Relaxed structures: WVO4

In WVO4, every V atom was replaced by Ti or Nb. Each began in the structure of WVO4, and the atoms and the lattice relaxed within its symmetry.

WTiO4 (Cmmm), unstable to distortion according to a learned potential, relaxed in PBE (VASP):
{"group": "Cmmm", "cell": {"a": 6.685, "b": 6.925, "c": 2.875}, "sites": [["O", "4h", 0.2048, 0, 0.5], ["O", "4i", 0, 0.292, 0], ["Ti", "2a", 0, 0, 0], ["W", "2c", 0, 0.5, 0.5]]}

WNbO4 (Cmmm), held on the lattice of WVO4, relaxed in PBE (VASP):
{"group": "Cmmm", "cell": {"a": 6.644, "b": 6.853, "c": 2.862}, "sites": [["Nb", "2a", 0, 0, 0], ["O", "4h", 0.2134, 0, 0.5], ["O", "4i", 0, 0.2903, 0], ["W", "2c", 0, 0.5, 0.5]]}
